Relaxed structures: ZrV5CN5

Biaxial strain was applied to ZrV5CN5 in the (0001) plane. Positive strain is tensile. The atoms and the rest of the lattice relaxed, so that the only stress is the imposed one.

ZrV5CN5 (P3m1), -1% biaxial strain in the (0001) plane, relaxed in r2SCAN (VASP):
{"group": "P3m1", "cell": {"a": 2.819, "c": 15.74}, "sites": [["C", "1a", 0, 0, 0.849], ["N", "1a", 0, 0, 0.0085], ["N", "1a", 0, 0, 0.1688], ["N", "1a", 0, 0, 0.3309], ["N", "1a", 0, 0, 0.4929], ["N", "1a", 0, 0, 0.6521], ["V", "1b", "1/3", "2/3", 0.087], ["V", "1b", "1/3", "2/3", 0.412], ["V", "1c", "2/3", "1/3", 0.2498], ["V", "1c", "2/3", "1/3", 0.5756], ["V", "1c", "2/3", "1/3", 0.9216], ["Zr", "1b", "1/3", "2/3", 0.7518]]}

ZrV5CN5 (P3m1), -1% biaxial strain in the (0001) plane, relaxed in PBEsol (VASP):
{"group": "P3m1", "cell": {"a": 2.804, "c": 15.588}, "sites": [["C", "1a", 0, 0, 0.849], ["N", "1a", 0, 0, 0.0087], ["N", "1a", 0, 0, 0.169], ["N", "1a", 0, 0, 0.3308], ["N", "1a", 0, 0, 0.4926], ["N", "1a", 0, 0, 0.6516], ["V", "1b", "1/3", "2/3", 0.0874], ["V", "1b", "1/3", "2/3", 0.4117], ["V", "1c", "2/3", "1/3", 0.2499], ["V", "1c", "2/3", "1/3", 0.5752], ["V", "1c", "2/3", "1/3", 0.9225], ["Zr", "1b", "1/3", "2/3", 0.7516]]}

ZrV5CN5 (P3m1), +1% biaxial strain in the (0001) plane, relaxed in r2SCAN (VASP):
{"group": "P3m1", "cell": {"a": 2.876, "c": 15.606}, "sites": [["C", "1a", 0, 0, 0.8485], ["N", "1a", 0, 0, 0.0082], ["N", "1a", 0, 0, 0.1687], ["N", "1a", 0, 0, 0.331], ["N", "1a", 0, 0, 0.4932], ["N", "1a", 0, 0, 0.6528], ["V", "1b", "1/3", "2/3", 0.0867], ["V", "1b", "1/3", "2/3", 0.4121], ["V", "1c", "2/3", "1/3", 0.2497], ["V", "1c", "2/3", "1/3", 0.576], ["V", "1c", "2/3", "1/3", 0.9211], ["Zr", "1b", "1/3", "2/3", 0.752]]}

ZrV5CN5 (P3m1), +1% biaxial strain in the (0001) plane, relaxed in PBEsol (VASP):
{"group": "P3m1", "cell": {"a": 2.86, "c": 15.432}, "sites": [["C", "1a", 0, 0, 0.8486], ["N", "1a", 0, 0, 0.0085], ["N", "1a", 0, 0, 0.169], ["N", "1a", 0, 0, 0.3309], ["N", "1a", 0, 0, 0.4927], ["N", "1a", 0, 0, 0.6521], ["V", "1b", "1/3", "2/3", 0.0874], ["V", "1b", "1/3", "2/3", 0.4116], ["V", "1c", "2/3", "1/3", 0.2499], ["V", "1c", "2/3", "1/3", 0.5754], ["V", "1c", "2/3", "1/3", 0.9223], ["Zr", "1b", "1/3", "2/3", 0.7518]]}

ZrV5CN5 (P3m1), +2% biaxial strain in the (0001) plane, relaxed in r2SCAN (VASP):
{"group": "P3m1", "cell": {"a": 2.905, "c": 15.535}, "sites": [["C", "1a", 0, 0, 0.8482], ["N", "1a", 0, 0, 0.008], ["N", "1a", 0, 0, 0.1687], ["N", "1a", 0, 0, 0.331], ["N", "1a", 0, 0, 0.4933], ["N", "1a", 0, 0, 0.6532], ["V", "1b", "1/3", "2/3", 0.0866], ["V", "1b", "1/3", "2/3", 0.4121], ["V", "1c", "2/3", "1/3", 0.2497], ["V", "1c", "2/3", "1/3", 0.5761], ["V", "1c", "2/3", "1/3", 0.9208], ["Zr", "1b", "1/3", "2/3", 0.7522]]}

ZrV5CN5 (P3m1), +2% biaxial strain in the (0001) plane, relaxed in PBEsol (VASP):
{"group": "P3m1", "cell": {"a": 2.889, "c": 15.355}, "sites": [["C", "1a", 0, 0, 0.8484], ["N", "1a", 0, 0, 0.0083], ["N", "1a", 0, 0, 0.1689], ["N", "1a", 0, 0, 0.3309], ["N", "1a", 0, 0, 0.4928], ["N", "1a", 0, 0, 0.6524], ["V", "1b", "1/3", "2/3", 0.0873], ["V", "1b", "1/3", "2/3", 0.4116], ["V", "1c", "2/3", "1/3", 0.2498], ["V", "1c", "2/3", "1/3", 0.5755], ["V", "1c", "2/3", "1/3", 0.9221], ["Zr", "1b", "1/3", "2/3", 0.752]]}

ZrV5CN5 (P3m1), +2% biaxial strain in the (0001) plane, other dimensions held, relaxed in r2SCAN (VASP):
{"group": "P3m1", "cell": {"a": 2.905, "c": 15.673}, "sites": [["C", "1a", 0, 0, 0.8483], ["N", "1a", 0, 0, 0.0082], ["N", "1a", 0, 0, 0.1687], ["N", "1a", 0, 0, 0.331], ["N", "1a", 0, 0, 0.4933], ["N", "1a", 0, 0, 0.653], ["V", "1b", "1/3", "2/3", 0.0866], ["V", "1b", "1/3", "2/3", 0.4122], ["V", "1c", "2/3", "1/3", 0.2497], ["V", "1c", "2/3", "1/3", 0.5762], ["V", "1c", "2/3", "1/3", 0.9207], ["Zr", "1b", "1/3", "2/3", 0.7521]]}

ZrV5CN5 (P3m1), +2% biaxial strain in the (0001) plane, other dimensions held, relaxed in PBEsol (VASP):
{"group": "P3m1", "cell": {"a": 2.889, "c": 15.509}, "sites": [["C", "1a", 0, 0, 0.8485], ["N", "1a", 0, 0, 0.0085], ["N", "1a", 0, 0, 0.1689], ["N", "1a", 0, 0, 0.3309], ["N", "1a", 0, 0, 0.4928], ["N", "1a", 0, 0, 0.6523], ["V", "1b", "1/3", "2/3", 0.0872], ["V", "1b", "1/3", "2/3", 0.4117], ["V", "1c", "2/3", "1/3", 0.2499], ["V", "1c", "2/3", "1/3", 0.5756], ["V", "1c", "2/3", "1/3", 0.9219], ["Zr", "1b", "1/3", "2/3", 0.7519]]}
